Relaxed structures: Sc2O3

The crystal structure of Sc2O3 was changed from Pbca to Pbcn, Pnma or R-3c. The composition was held, and the atoms and the lattice relaxed within each structure's symmetry.

Sc2O3 (Pbcn), relaxed in HSE06:
{"group": "Pbcn", "cell": {"a": 7.727, "b": 5.324, "c": 5.469}, "sites": [["O", "4c", 0, 0.0454, 0.25], ["O", "8d", 0.1514, 0.3924, 0.8979], ["Sc", "8d", 0.1127, 0.2476, 0.529]]}

Sc2O3 (R-3c), relaxed in HSE06:
{"group": "R-3c", "cell": {"a": 5.325, "c": 14.209}, "sites": [["O", "18e", 0, 0.2989, 0.75], ["Sc", "12c", 0, 0, 0.1443]]}
